Relaxed structures: RuAsO4

One point defect at a time was put into RuAsO4: As vacancy; Ru vacancy. The perfect cell has 24 atoms. Its lattice was held, and the atoms relaxed.

RuAsO4 (I41md), relaxed in r2SCAN (our DFT code):
{"group": "I4_1md", "cell": {"a": 6.345, "c": 6.013}, "sites": [["As", "4a", 0, 0, 0.5103], ["O", "8b", 0, 0.3073, 0.5251], ["O", "8b", 0, 0.3086, 0.9953], ["Ru", "4a", 0, 0, 0.9979]]}

RuAsO4 (I41md), relaxed in vdW-DF3-opt1 (Quantum ESPRESSO):
{"group": "I4_1md", "cell": {"a": 6.408, "c": 6.108}, "sites": [["As", "4a", 0, 0, 0.5064], ["O", "8b", 0, 0.3045, 0.0061], ["O", "8b", 0, 0.3066, 0.515], ["Ru", "4a", 0, 0, 0.0005]]}

RuAsO4 (I41md), relaxed in WC (SIESTA):
{"group": "I4_1md", "cell": {"a": 6.423, "c": 6.151}, "sites": [["As", "4a", 0, 0, 0.5049], ["O", "8b", 0, 0.3028, 0.0104], ["O", "8b", 0, 0.3076, 0.5112], ["Ru", "4a", 0, 0, 0.0012]]}

A neutral As vacancy in RuAsO4 (I41md), 24-atom cell, relaxed in r2SCAN (our DFT code):
23
Lattice="0 0 -6.0135 0 6.3445 0 6.3445 0 0" pbc="T T T"
Ru 0 3.172 -5.999
O 1.973 0 -4.674
O 4.372 0 -4.674
O 1.217 3.172 -4.481
Ru 3.172 3.172 -4.521
O 5.128 3.172 -4.481
Ru 3.172 0 -3.128
O 3.172 1.954 -3.015
As 0 3.172 -2.982
O 3.172 4.39 -3.015
O 0 1.393 -2.943
O 0 4.952 -2.943
O 1.324 3.172 -1.59
O 5.02 3.172 -1.59
Ru 0 0 -1.491
O 1.979 0 -1.494
O 4.366 0 -1.494
As 3.172 3.172 -1.536
O 0 1.372 -0.21
O 0 4.972 -0.21
O 3.172 1.956 -0.142
O 3.172 4.388 -0.142
As 3.172 0 -0.007

A neutral As vacancy in RuAsO4 (I41md), 24-atom cell, relaxed in PBEsol (our DFT code):
23
Lattice="0 0 -6.0391 0 6.3607 0 6.3607 0 0" pbc="T T T"
As 3.18 0 -6.024
Ru 0 3.18 -6.038
O 1.974 0 -4.644
O 4.387 0 -4.644
O 1.223 3.18 -4.527
Ru 3.18 3.18 -4.543
O 5.138 3.18 -4.527
Ru 3.18 0 -3.135
O 3.18 1.952 -3.056
O 3.18 4.408 -3.056
O 0 1.369 -2.957
As 0 3.18 -2.997
O 0 4.991 -2.957
O 1.31 3.18 -1.588
O 5.05 3.18 -1.588
Ru 0 0 -1.509
O 1.977 0 -1.52
O 4.383 0 -1.52
As 3.18 3.18 -1.536
O 0 1.374 -0.229
O 0 4.986 -0.229
O 3.18 1.965 -0.11
O 3.18 4.395 -0.11

A neutral As vacancy in RuAsO4 (I41md), 24-atom cell, relaxed in vdW-DF3-opt1 (Quantum ESPRESSO):
23
Lattice="0 0 -6.1082 0 6.408 0 6.408 0 0" pbc="T T T"
As 3.204 0 -6.087
O 1.98 0 -4.662
O 4.428 0 -4.662
O 1.237 3.204 -4.595
Ru 3.204 3.204 -4.597
O 5.171 3.204 -4.595
Ru 3.204 0 -3.171
O 3.204 1.961 -3.108
O 3.204 4.447 -3.108
O 0 1.348 -3
As 0 3.204 -3.036
O 0 5.06 -3
O 1.306 3.204 -1.598
As 3.204 3.204 -1.552
O 5.102 3.204 -1.598
Ru 0 0 -1.534
O 1.986 0 -1.55
O 4.422 0 -1.55
O 0 1.385 -0.236
O 0 5.023 -0.236
O 3.204 1.979 -0.09
O 3.204 4.429 -0.09
Ru 0 3.204 -0.001

A neutral As vacancy in RuAsO4 (I41md), 24-atom cell, relaxed in WC (SIESTA):
23
Lattice="0 0 -6.1514 0 6.4227 0 6.4227 0 0" pbc="T T T"
As 3.211 0 -6.11
O 1.98 0 -4.661
O 4.443 0 -4.661
O 1.246 3.211 -4.652
O 5.176 3.211 -4.652
Ru 3.211 3.211 -4.63
Ru 3.211 0 -3.189
O 3.211 1.959 -3.151
O 3.211 4.464 -3.151
As 0 3.211 -3.057
O 0 1.333 -3.024
O 0 5.089 -3.024
Ru 0 0 -1.554
O 1.984 0 -1.578
O 4.439 0 -1.578
O 1.298 3.211 -1.595
As 3.211 3.211 -1.558
O 5.125 3.211 -1.595
O 0 1.387 -0.251
O 0 5.036 -0.251
O 3.211 1.988 -0.067
O 3.211 4.434 -0.067
Ru 0 3.211 -0.008

A neutral Ru vacancy in RuAsO4 (I41md), 24-atom cell, relaxed in r2SCAN (our DFT code):
23
Lattice="0 0 -6.0135 0 6.3445 0 6.3445 0 0" pbc="T T T"
O 0 1.288 -5.961
O 0 5.057 -5.961
As 0 0 -4.588
O 1.961 0 -4.65
O 4.383 0 -4.65
O 1.235 3.172 -4.521
Ru 3.172 3.172 -4.517
O 5.109 3.172 -4.521
O 0 1.284 -3.253
O 0 5.061 -3.253
As 0 3.172 -3.103
O 3.172 1.942 -2.96
O 3.172 4.403 -2.96
Ru 3.172 0 -2.895
O 1.22 3.172 -1.652
O 5.124 3.172 -1.652
As 3.172 3.172 -1.542
O 1.963 0 -1.426
O 4.381 0 -1.426
As 3.172 0 -0.086
O 3.172 1.978 -0.127
O 3.172 4.366 -0.127
Ru 0 3.172 0

A neutral Ru vacancy in RuAsO4 (I41md), 24-atom cell, relaxed in PBEsol (our DFT code):
23
Lattice="0 0 -6.0391 0 6.3607 0 6.3607 0 0" pbc="T T T"
O 0 1.296 -5.997
O 0 5.064 -5.997
As 0 0 -4.601
O 1.968 0 -4.646
O 4.392 0 -4.646
O 1.248 3.18 -4.56
O 5.113 3.18 -4.56
Ru 3.18 3.18 -4.536
O 0 1.287 -3.259
O 0 5.074 -3.259
As 0 3.18 -3.112
O 3.18 1.931 -3.014
O 3.18 4.43 -3.014
Ru 3.18 0 -2.919
O 1.215 3.18 -1.629
O 5.146 3.18 -1.629
O 1.97 0 -1.468
O 4.391 0 -1.468
As 3.18 3.18 -1.533
As 3.18 0 -0.084
O 3.18 1.98 -0.088
O 3.18 4.381 -0.088
Ru 0 3.18 -0.002

A neutral Ru vacancy in RuAsO4 (I41md), 24-atom cell, relaxed in vdW-DF3-opt1 (Quantum ESPRESSO):
23
Lattice="0 0 -6.1082 0 6.408 0 6.408 0 0" pbc="T T T"
O 0 1.32 -6.086
O 0 5.088 -6.086
O 1.979 0 -4.69
O 4.429 0 -4.69
As 0 0 -4.646
O 1.263 3.204 -4.621
Ru 3.204 3.204 -4.587
O 5.145 3.204 -4.621
O 0 1.294 -3.272
O 0 5.114 -3.272
O 3.204 1.931 -3.078
As 0 3.204 -3.137
O 3.204 4.477 -3.078
Ru 3.204 0 -2.958
O 1.223 3.204 -1.624
O 5.185 3.204 -1.624
O 1.979 0 -1.518
O 4.429 0 -1.518
As 3.204 3.204 -1.543
As 3.204 0 -0.086
O 3.204 1.989 -0.065
O 3.204 4.419 -0.065
Ru 0 3.204 -0.002

A neutral Ru vacancy in RuAsO4 (I41md), 24-atom cell, relaxed in WC (SIESTA):
23
Lattice="0 0 -6.1514 0 6.4227 0 6.4227 0 0" pbc="T T T"
O 0 1.333 -6.144
Ru 0 3.211 -6.149
O 0 5.09 -6.144
As 0 0 -4.671
O 1.988 0 -4.717
O 4.435 0 -4.717
O 1.272 3.211 -4.662
O 5.15 3.211 -4.662
Ru 3.211 3.211 -4.615
O 0 1.291 -3.277
O 0 5.132 -3.277
As 0 3.211 -3.153
O 3.211 1.921 -3.132
O 3.211 4.502 -3.132
Ru 3.211 0 -2.99
O 1.983 0 -1.561
O 4.44 0 -1.561
O 1.219 3.211 -1.607
O 5.204 3.211 -1.607
As 3.211 3.211 -1.538
As 3.211 0 -0.094
O 3.211 1.995 -0.04
O 3.211 4.428 -0.04
